Relaxed structures: Zn2V2O7

Hydrostatic pressure was applied to Zn2V2O7. The atoms and the lattice relaxed at each pressure.

Zn2V2O7 (C2/m), at 1.5 GPa, relaxed in PBE (VASP):
{"group": "C2/m", "cell": {"a": 6.743, "b": 8.499, "c": 5.031, "beta": 106.44}, "sites": [["O", "2a", 0, 0, 0], ["O", "4i", 0.0795, 0.5, 0.7764], ["O", "8j", 0.2197, 0.1666, 0.7103], ["V", "4i", 0.2303, 0, 0.9021], ["Zn", "4h", 0, 0.3149, 0.5]]}
